Crystal record: AgGaZn5 (P4/mmm)

AgGaZn5 was modelled from AgGaAl5 (P4/mmm) by replacing Al by Zn.

Method
r2SCAN: meta-GGA DFT (our DFT code), gave the structure
HSE06: hybrid DFT (our DFT code), relaxed for itself
PBEsol: plane-wave DFT (our DFT code), relaxed for itself
HISS+SOC: hybrid DFT (our DFT code), relaxed for itself

Computing times, on virtual CPUs of a shared AMD EPYC server
Method | k-points | One run
r2SCAN (our DFT code) | 9×9×5 | 34 s on 1 CPU
r2SCAN (GPAW) | 9×9×5 | not given
PBEsol (our DFT code) | 9×9×5 | 25 s on 1 CPU
HSE06 (our DFT code) | 7×7×4 | 39 s on 4 CPUs
HISS+SOC (our DFT code) | 7×7×4 | 1.6 min on 12 CPUs
One run is the wall time to compute the 7-atom cell from scratch, at fixed geometry with those k-points, plus any analysis of its bands, orbitals and charges, which differs between methods.

HSE06 tends to make a metal's bands too wide and its moments too large, so a GGA is often nearer to measurement. HISS+SOC tends to make a metal's bands too wide and its moments too large, so a GGA is often nearer to measurement. HISS is a doubly range-separated hybrid on PBE, with exact exchange only at middle range. The density of states is a broadened average over interpolated bands, and can be 20% or more from the value at the Fermi level itself.

Structure
The crystal is tetragonal (P4/mmm). Its primitive cell in extended XYZ format, in Å:
7
Lattice="3.8804 0 0 0 3.8804 0 0 0 7.5131" pbc="T T T"
Zn 1.94 1.94 3.757
Zn 0 1.94 1.799
Zn 0 1.94 5.714
Zn 1.94 0 1.799
Zn 1.94 0 5.714
Ga 0 0 3.757
Ag 0 0 0

Properties
Property | r2SCAN | HSE06 | PBEsol | HISS+SOC
Formation energy (eV/atom) | 0.093 | 0.070 | 0.075 | n/a
Volume per atom (Å³) | 16.16 | 16.99 | 15.93 | 16.72
Bulk modulus (GPa) | n/a | 64 | 80 | n/a
Density of states at E_F (states/eV per atom) | 0.29 | 0.27 | 0.30 | 0.26
Highest phonon at Γ (cm⁻¹) | n/a | 183 | 190 | n/a

It has no band gap in r2SCAN. It has none in HSE06 or HISS+SOC either. With 13×13×6 k-points in place of 9×9×5, r2SCAN gives a density of states at E_F of 0.25 states/eV per atom.

Stability
At 0 K, PBEsol finds an imaginary vibration in a supercell of 126 atoms, which may only come from too few k-points, though HSE06 finds no imaginary vibration at the zone centre. In r2SCAN it is unstable against its elements.